Relaxed structures: Ni3Fe

In Ni3Fe, one Fe atom in 8 was replaced by Zr, Rh or Hf. All runs used one cell of 32 atoms, in which the atoms and the lattice relaxed.

Zr substituting for Fe in Ni3Fe (Pm-3m), 1 in 8, spin-polarized, relaxed in r2SCAN:
{"group": "Pm-3m", "cell": {"a": 7.086}, "sites": [["Fe", "1b", 0.5, 0.5, 0.5], ["Fe", "3c", 0, 0.5, 0.5], ["Fe", "3d", 0, 0, 0.5], ["Ni", "12i", 0, 0.2578, 0.2578], ["Ni", "12j", 0.2515, 0.2515, 0.5], ["Zr", "1a", 0, 0, 0]]}

Zr substituting for Fe in Ni3Fe (Pm-3m), 1 in 8, spin-polarized, relaxed in PBEsol:
{"group": "Pm-3m", "cell": {"a": 7.035}, "sites": [["Fe", "1b", 0.5, 0.5, 0.5], ["Fe", "3c", 0, 0.5, 0.5], ["Fe", "3d", 0, 0, 0.5], ["Ni", "12i", 0, 0.2577, 0.2577], ["Ni", "12j", 0.2516, 0.2516, 0.5], ["Zr", "1a", 0, 0, 0]]}

Zr substituting for Fe in Ni3Fe (Pm-3m), 1 in 8, spin-polarized, relaxed in r2SCAN+rVV10:
{"group": "Pm-3m", "cell": {"a": 7.062}, "sites": [["Fe", "1b", 0.5, 0.5, 0.5], ["Fe", "3c", 0, 0.5, 0.5], ["Fe", "3d", 0, 0, 0.5], ["Ni", "12i", 0, 0.2578, 0.2578], ["Ni", "12j", 0.2515, 0.2515, 0.5], ["Zr", "1a", 0, 0, 0]]}

Rh substituting for Fe in Ni3Fe (Pm-3m), 1 in 8, spin-polarized, relaxed in r2SCAN:
{"group": "Pm-3m", "cell": {"a": 7.048}, "sites": [["Fe", "1b", 0.5, 0.5, 0.5], ["Fe", "3c", 0, 0.5, 0.5], ["Fe", "3d", 0, 0, 0.5], ["Ni", "12i", 0, 0.2524, 0.2524], ["Ni", "12j", 0.2509, 0.2509, 0.5], ["Rh", "1a", 0, 0, 0]]}

Rh substituting for Fe in Ni3Fe (Pm-3m), 1 in 8, spin-polarized, relaxed in PBEsol:
{"group": "Pm-3m", "cell": {"a": 6.996}, "sites": [["Fe", "1b", 0.5, 0.5, 0.5], ["Fe", "3c", 0, 0.5, 0.5], ["Fe", "3d", 0, 0, 0.5], ["Ni", "12i", 0, 0.253, 0.253], ["Ni", "12j", 0.2509, 0.2509, 0.5], ["Rh", "1a", 0, 0, 0]]}

Rh substituting for Fe in Ni3Fe (Pm-3m), 1 in 8, spin-polarized, relaxed in r2SCAN+rVV10:
{"group": "Pm-3m", "cell": {"a": 7.024}, "sites": [["Fe", "1b", 0.5, 0.5, 0.5], ["Fe", "3c", 0, 0.5, 0.5], ["Fe", "3d", 0, 0, 0.5], ["Ni", "12i", 0, 0.2524, 0.2524], ["Ni", "12j", 0.2509, 0.2509, 0.5], ["Rh", "1a", 0, 0, 0]]}

Hf substituting for Fe in Ni3Fe (Pm-3m), 1 in 8, spin-polarized, relaxed in r2SCAN:
{"group": "Pm-3m", "cell": {"a": 7.081}, "sites": [["Fe", "1b", 0.5, 0.5, 0.5], ["Fe", "3c", 0, 0.5, 0.5], ["Fe", "3d", 0, 0, 0.5], ["Hf", "1a", 0, 0, 0], ["Ni", "12i", 0, 0.2571, 0.2571], ["Ni", "12j", 0.2514, 0.2514, 0.5]]}

Hf substituting for Fe in Ni3Fe (Pm-3m), 1 in 8, spin-polarized, relaxed in PBEsol:
{"group": "Pm-3m", "cell": {"a": 7.031}, "sites": [["Fe", "1b", 0.5, 0.5, 0.5], ["Fe", "3c", 0, 0.5, 0.5], ["Fe", "3d", 0, 0, 0.5], ["Hf", "1a", 0, 0, 0], ["Ni", "12i", 0, 0.2572, 0.2572], ["Ni", "12j", 0.2515, 0.2515, 0.5]]}

Hf substituting for Fe in Ni3Fe (Pm-3m), 1 in 8, spin-polarized, relaxed in r2SCAN+rVV10:
{"group": "Pm-3m", "cell": {"a": 7.057}, "sites": [["Fe", "1b", 0.5, 0.5, 0.5], ["Fe", "3c", 0, 0.5, 0.5], ["Fe", "3d", 0, 0, 0.5], ["Hf", "1a", 0, 0, 0], ["Ni", "12i", 0, 0.257, 0.257], ["Ni", "12j", 0.2514, 0.2514, 0.5]]}
